Relaxed structures: Cd2ZnSeTe2

Films of Cd2ZnSeTe2 with (100) faces were cut to different thicknesses. Each has the bulk's composition, and bare surfaces. Indices refer to the conventional cell of the ordered crystal (I-4m2). The in-plane lattice was held at the bulk's, and all atoms relaxed.

Cd2ZnSeTe2 (I-4m2), relaxed in HSE06 (our DFT code):
{"group": "I-4m2", "cell": {"a": 4.439, "c": 18.903}, "sites": [["Cd", "4e", 0, 0, 0.3295], ["Se", "2c", 0, 0.5, 0.25], ["Te", "4f", 0, 0.5, 0.5788], ["Zn", "2a", 0, 0, 0]]}

Cd2ZnSeTe2 (I-4m2), relaxed in optB88-vdW (CP2K):
{"group": "I-4m2", "cell": {"a": 4.494, "c": 19.139}, "sites": [["Cd", "4e", 0, 0, 0.3294], ["Se", "2c", 0, 0.5, 0.25], ["Te", "4f", 0, 0.5, 0.5785], ["Zn", "2a", 0, 0, 0]]}

The (100) surface of Cd2ZnSeTe2 (I-4m2), 4.4 Å film, relaxed in HSE06 (our DFT code):
12
Lattice="4.4387 0 0 0 18.9038 0 0 0 15.1959" pbc="T T F"
Te 0 17.236 6.159
Te 0 10.66 6.261
Se 0 4.494 6.406
Cd 2.219 15.981 7.225
Cd 2.219 3.41 7.274
Zn 2.219 9.656 7.264
Zn 0 0.204 7.932
Cd 0 12.862 7.922
Cd 0 6.53 7.971
Se 2.219 13.946 8.79
Te 2.219 1.208 8.935
Te 2.219 7.785 9.037

The (100) surface of Cd2ZnSeTe2 (I-4m2), 4.4 Å film, relaxed in PBEsol (Quantum ESPRESSO):
12
Lattice="4.3932 0 0 0 18.7107 0 0 0 15.1959" pbc="T T F"
Te 0 10.556 6.243
Te 0 17.06 6.169
Se 0 4.441 6.363
Cd 2.197 3.377 7.278
Zn 2.197 9.563 7.263
Cd 2.197 15.813 7.264
Zn 0 0.208 7.932
Cd 0 6.458 7.932
Cd 0 12.732 7.917
Se 2.197 13.796 8.833
Te 2.197 1.201 8.953
Te 2.197 7.705 9.027

The (100) surface of Cd2ZnSeTe2 (I-4m2), 4.4 Å film, relaxed in r2SCAN (our DFT code):
12
Lattice="4.4254 0 0 0 18.8736 0 0 0 15.1959" pbc="T T F"
Te 0 17.213 6.169
Te 0 10.634 6.26
Se 0 4.481 6.386
Cd 2.213 3.405 7.279
Zn 2.213 9.645 7.267
Cd 2.213 15.961 7.254
Zn 0 0.208 7.929
Cd 0 6.524 7.942
Cd 0 12.842 7.916
Se 2.213 13.917 8.81
Te 2.213 1.198 8.936
Te 2.213 7.777 9.027

The (100) surface of Cd2ZnSeTe2 (I-4m2), 4.4 Å film, relaxed in optB88-vdW (CP2K):
12
Lattice="4.4935 0 0 0 19.1372 0 0 0 15.1959" pbc="T T F"
Te 0 17.466 6.061
Te 0 10.763 6.228
Se 0 4.569 6.367
Cd 2.247 16.175 7.18
Cd 2.247 3.447 7.289
Zn 2.247 9.776 7.308
Zn 0 0.207 7.887
Cd 0 13.016 7.907
Cd 0 6.606 8.016
Se 2.247 14.138 8.829
Te 2.247 1.194 8.968
Te 2.247 7.898 9.135

The (100) surface of Cd2ZnSeTe2 (I-4m2), 6.6 Å film, relaxed in HSE06 (our DFT code):
18
Lattice="4.4387 0 0 0 18.9038 0 0 0 17.3918" pbc="T T F"
Te 0 10.948 6.232
Te 0 17.379 6.337
Se 0 4.711 6.387
Cd 2.219 3.445 6.895
Zn 2.219 9.745 6.916
Cd 2.219 15.892 6.967
Te 2.219 1.296 8.696
Cd 0 6.032 8.696
Te 2.219 7.825 8.696
Cd 0 12.362 8.696
Se 2.219 13.923 8.696
Zn 0 18.633 8.696
Cd 2.219 15.892 10.425
Cd 2.219 3.445 10.497
Zn 2.219 9.745 10.475
Se 0 4.711 11.005
Te 0 17.379 11.055
Te 0 10.948 11.16

The (100) surface of Cd2ZnSeTe2 (I-4m2), 6.6 Å film, relaxed in PBEsol (Quantum ESPRESSO):
18
Lattice="4.3932 0 0 0 18.7107 0 0 0 17.3918" pbc="T T F"
Te 0 10.84 6.23
Te 0 17.22 6.345
Se 0 4.682 6.381
Cd 2.197 3.426 6.948
Zn 2.197 9.658 6.959
Cd 2.197 15.736 7.022
Te 2.197 1.258 8.696
Cd 0 5.948 8.696
Te 2.197 7.732 8.696
Cd 0 12.195 8.696
Se 2.197 13.747 8.696
Zn 0 18.423 8.696
Cd 2.197 3.426 10.444
Zn 2.197 9.658 10.433
Cd 2.197 15.736 10.37
Se 0 4.682 11.011
Te 0 17.22 11.047
Te 0 10.84 11.162

The (100) surface of Cd2ZnSeTe2 (I-4m2), 6.6 Å film, relaxed in r2SCAN (our DFT code):
18
Lattice="4.4254 0 0 0 18.8736 0 0 0 17.3918" pbc="T T F"
Te 0 10.92 6.224
Te 0 17.357 6.344
Se 0 4.714 6.384
Cd 2.213 3.452 6.924
Zn 2.213 9.744 6.938
Cd 2.213 15.868 6.997
Te 2.213 1.28 8.696
Cd 0 6.022 8.696
Te 2.213 7.823 8.696
Cd 0 12.312 8.696
Se 2.213 13.877 8.696
Zn 0 18.594 8.696
Cd 2.213 15.868 10.395
Cd 2.213 3.452 10.468
Zn 2.213 9.744 10.454
Se 0 4.714 11.008
Te 0 17.357 11.048
Te 0 10.92 11.167

The (100) surface of Cd2ZnSeTe2 (I-4m2), 8.8 Å film, relaxed in HSE06 (our DFT code):
24
Lattice="4.4387 0 0 0 18.9038 0 0 0 19.5876" pbc="T T F"
Se 0 4.819 6.246
Te 0 17.217 6.235
Te 0 10.952 6.304
Cd 2.219 3.589 6.851
Zn 2.219 9.81 7.103
Cd 2.219 15.879 7.169
Zn 0 18.751 8.363
Te 2.219 1.367 8.528
Cd 0 6.175 8.49
Cd 0 12.451 8.681
Te 2.219 7.898 8.875
Se 2.219 13.968 8.928
Se 0 4.516 10.66
Te 0 17.35 10.713
Cd 2.219 2.999 10.907
Te 0 10.819 11.059
Cd 2.219 15.627 11.097
Zn 2.219 9.299 11.225
Cd 0 6.427 12.418
Zn 0 0.358 12.485
Cd 0 13.041 12.737
Te 2.219 1.5 13.283
Se 2.219 14.271 13.341
Te 2.219 7.765 13.353

The (100) surface of Cd2ZnSeTe2 (I-4m2), 8.8 Å film, relaxed in PBEsol (Quantum ESPRESSO):
24
Lattice="4.3932 0 0 0 18.7107 0 0 0 19.5876" pbc="T T F"
Te 0 17.037 6.239
Se 0 4.804 6.259
Te 0 10.837 6.315
Cd 2.197 3.588 6.922
Zn 2.197 9.724 7.161
Cd 2.197 15.719 7.229
Zn 0 18.549 8.354
Te 2.197 1.337 8.532
Cd 0 6.111 8.513
Cd 0 12.293 8.694
Te 2.197 7.823 8.916
Se 2.197 13.8 8.95
Se 0 4.444 10.637
Te 0 17.178 10.672
Cd 2.197 2.938 10.893
Te 0 10.692 11.056
Cd 2.197 15.466 11.075
Zn 2.197 9.193 11.233
Zn 0 0.368 12.426
Cd 0 6.364 12.359
Cd 0 12.943 12.665
Te 2.197 1.481 13.272
Te 2.197 7.682 13.348
Se 2.197 14.159 13.329

The (100) surface of Cd2ZnSeTe2 (I-4m2), 8.8 Å film, relaxed in r2SCAN (our DFT code):
24
Lattice="4.4254 0 0 0 18.8736 0 0 0 19.5876" pbc="T T F"
Se 0 4.833 6.242
Te 0 17.186 6.239
Te 0 10.919 6.311
Cd 2.213 3.611 6.883
Zn 2.213 9.804 7.134
Cd 2.213 15.858 7.207
Zn 0 18.715 8.355
Te 2.213 1.353 8.511
Cd 0 6.168 8.496
Cd 0 12.407 8.694
Te 2.213 7.895 8.892
Se 2.213 13.928 8.944
Se 0 4.492 10.644
Te 0 17.332 10.696
Cd 2.213 2.97 10.894
Te 0 10.79 11.076
Cd 2.213 15.605 11.092
Zn 2.213 9.278 11.232
Cd 0 6.421 12.38
Zn 0 0.367 12.454
Cd 0 13.048 12.705
Te 2.213 1.482 13.276
Te 2.213 7.749 13.348
Se 2.213 14.27 13.345

The (100) surface of Cd2ZnSeTe2 (I-4m2), 8.8 Å film, relaxed in optB88-vdW (CP2K):
24
Lattice="4.4935 0 0 0 19.1372 0 0 0 19.5876" pbc="T T F"
Te 0 17.408 6.126
Se 0 4.953 6.161
Te 0 11.062 6.243
Cd 2.247 3.683 6.82
Zn 2.247 9.91 7.104
Cd 2.247 16.037 7.129
Zn 0 18.993 8.254
Te 2.247 1.385 8.479
Cd 0 6.269 8.476
Cd 0 12.57 8.663
Te 2.247 8.009 8.939
Se 2.247 14.113 8.942
Se 0 4.544 10.646
Te 0 17.577 10.649
Cd 2.247 3.002 10.924
Te 0 10.953 11.109
Cd 2.247 15.837 11.111
Zn 2.247 9.424 11.334
Zn 0 0.342 12.484
Cd 0 6.468 12.459
Cd 0 13.251 12.767
Te 2.247 1.494 13.345
Se 2.247 14.522 13.426
Te 2.247 7.84 13.461

The (100) surface of Cd2ZnSeTe2 (I-4m2), 11.0 Å film, relaxed in HSE06 (our DFT code):
30
Lattice="4.4387 0 0 0 18.9038 0 0 0 21.7835" pbc="T T F"
Te 0 10.947 6.165
Te 0 17.424 6.31
Se 0 4.785 6.361
Cd 2.219 3.552 6.913
Zn 2.219 9.793 6.942
Cd 2.219 16.009 7.082
Cd 0 12.486 8.524
Te 2.219 1.378 8.644
Cd 0 6.126 8.634
Zn 0 18.762 8.586
Te 2.219 7.879 8.715
Se 2.219 13.998 8.718
Cd 2.219 3.101 10.892
Se 0 4.639 10.892
Zn 2.219 9.395 10.892
Te 0 10.895 10.892
Cd 2.219 15.554 10.892
Te 0 17.324 10.892
Te 2.219 1.378 13.14
Cd 0 6.126 13.149
Te 2.219 7.879 13.069
Se 2.219 13.998 13.065
Zn 0 18.762 13.197
Cd 0 12.486 13.259
Cd 2.219 16.009 14.702
Zn 2.219 9.793 14.842
Cd 2.219 3.552 14.871
Se 0 4.785 15.422
Te 0 17.424 15.473
Te 0 10.947 15.618

The (100) surface of Cd2ZnSeTe2 (I-4m2), 11.0 Å film, relaxed in PBEsol (Quantum ESPRESSO):
30
Lattice="4.3932 0 0 0 18.7107 0 0 0 21.7835" pbc="T T F"
Te 0 10.838 6.181
Te 0 17.265 6.343
Se 0 4.756 6.374
Cd 2.197 3.536 6.985
Zn 2.197 9.707 6.998
Cd 2.197 15.861 7.163
Cd 0 12.335 8.541
Zn 0 18.563 8.612
Te 2.197 1.35 8.671
Cd 0 6.052 8.652
Te 2.197 7.796 8.74
Se 2.197 13.834 8.747
Cd 2.197 3.068 10.892
Se 0 4.592 10.892
Zn 2.197 9.291 10.892
Te 0 10.769 10.892
Cd 2.197 15.39 10.892
Te 0 17.153 10.892
Te 2.197 7.796 13.044
Se 2.197 13.834 13.037
Te 2.197 1.35 13.113
Cd 0 6.052 13.132
Cd 0 12.335 13.242
Zn 0 18.563 13.171
Cd 2.197 15.861 14.62
Cd 2.197 3.536 14.798
Zn 2.197 9.707 14.786
Se 0 4.756 15.41
Te 0 17.265 15.441
Te 0 10.838 15.603

The (100) surface of Cd2ZnSeTe2 (I-4m2), 11.0 Å film, relaxed in r2SCAN (our DFT code):
30
Lattice="4.4254 0 0 0 18.8736 0 0 0 21.7835" pbc="T T F"
Te 0 10.916 6.165
Te 0 17.406 6.325
Se 0 4.788 6.364
Cd 2.213 3.562 6.95
Zn 2.213 9.79 6.968
Cd 2.213 15.996 7.123
Cd 0 12.448 8.526
Te 2.213 1.365 8.649
Cd 0 6.117 8.641
Zn 0 18.727 8.596
Te 2.213 7.876 8.722
Se 2.213 13.962 8.726
Cd 2.213 3.091 10.892
Se 0 4.631 10.892
Zn 2.213 9.378 10.892
Te 0 10.865 10.892
Cd 2.213 15.522 10.892
Te 0 17.3 10.892
Te 2.213 1.365 13.134
Cd 0 6.117 13.143
Te 2.213 7.876 13.061
Se 2.213 13.962 13.057
Zn 0 18.727 13.188
Cd 0 12.448 13.258
Cd 2.213 15.996 14.661
Cd 2.213 3.562 14.834
Zn 2.213 9.79 14.815
Se 0 4.788 15.42
Te 0 17.406 15.458
Te 0 10.916 15.619
